Relaxed structures: LiNbO2

Biaxial strain was applied to LiNbO2 in the (0001) plane. Positive strain is tensile. The atoms and the rest of the lattice relaxed, so that the only stress is the imposed one.

LiNbO2 (P63/mmc), +1% biaxial strain in the (0001) plane, relaxed in PBEsol (VASP):
{"group": "P6_3/mmc", "cell": {"a": 2.92, "c": 10.354}, "sites": [["Li", "2a", 0, 0, 0], ["Nb", "2d", "1/3", "2/3", 0.75], ["O", "4f", "1/3", "2/3", 0.1237]]}

LiNbO2 (P63/mmc), +1% biaxial strain in the (0001) plane, relaxed in r2SCAN (VASP):
{"group": "P6_3/mmc", "cell": {"a": 2.932, "c": 10.384}, "sites": [["Li", "2a", 0, 0, 0], ["Nb", "2d", "1/3", "2/3", 0.75], ["O", "4f", "1/3", "2/3", 0.1232]]}

LiNbO2 (P63/mmc), +2% biaxial strain in the (0001) plane, relaxed in PBEsol (VASP):
{"group": "P6_3/mmc", "cell": {"a": 2.949, "c": 10.32}, "sites": [["Li", "2a", 0, 0, 0], ["Nb", "2d", "1/3", "2/3", 0.75], ["O", "4f", "1/3", "2/3", 0.1241]]}

LiNbO2 (P63/mmc), +2% biaxial strain in the (0001) plane, relaxed in r2SCAN (VASP):
{"group": "P6_3/mmc", "cell": {"a": 2.961, "c": 10.353}, "sites": [["Li", "2a", 0, 0, 0], ["Nb", "2d", "1/3", "2/3", 0.75], ["O", "4f", "1/3", "2/3", 0.1236]]}

LiNbO2 (P63/mmc), +3% biaxial strain in the (0001) plane, relaxed in PBEsol (VASP):
{"group": "P6_3/mmc", "cell": {"a": 2.978, "c": 10.288}, "sites": [["Li", "2a", 0, 0, 0], ["Nb", "2d", "1/3", "2/3", 0.75], ["O", "4f", "1/3", "2/3", 0.1244]]}

LiNbO2 (P63/mmc), +3% biaxial strain in the (0001) plane, relaxed in r2SCAN (VASP):
{"group": "P6_3/mmc", "cell": {"a": 2.99, "c": 10.324}, "sites": [["Li", "2a", 0, 0, 0], ["Nb", "2d", "1/3", "2/3", 0.75], ["O", "4f", "1/3", "2/3", 0.1239]]}

LiNbO2 (P63/mmc), +3% biaxial strain in the (0001) plane, relaxed in LDA (SIESTA):
{"group": "P6_3/mmc", "cell": {"a": 2.964, "c": 10.169}, "sites": [["Li", "2a", 0, 0, 0], ["Nb", "2d", "1/3", "2/3", 0.75], ["O", "4f", "1/3", "2/3", 0.1234]]}

LiNbO2 (P63/mmc), +3% biaxial strain in the (0001) plane, other dimensions held, relaxed in PBEsol (VASP):
{"group": "P6_3/mmc", "cell": {"a": 2.978, "c": 10.389}, "sites": [["Li", "2a", 0, 0, 0], ["Nb", "2d", "1/3", "2/3", 0.75], ["O", "4f", "1/3", "2/3", 0.1253]]}

LiNbO2 (P63/mmc), +3% biaxial strain in the (0001) plane, other dimensions held, relaxed in r2SCAN (VASP):
{"group": "P6_3/mmc", "cell": {"a": 2.99, "c": 10.417}, "sites": [["Li", "2a", 0, 0, 0], ["Nb", "2d", "1/3", "2/3", 0.75], ["O", "4f", "1/3", "2/3", 0.1247]]}
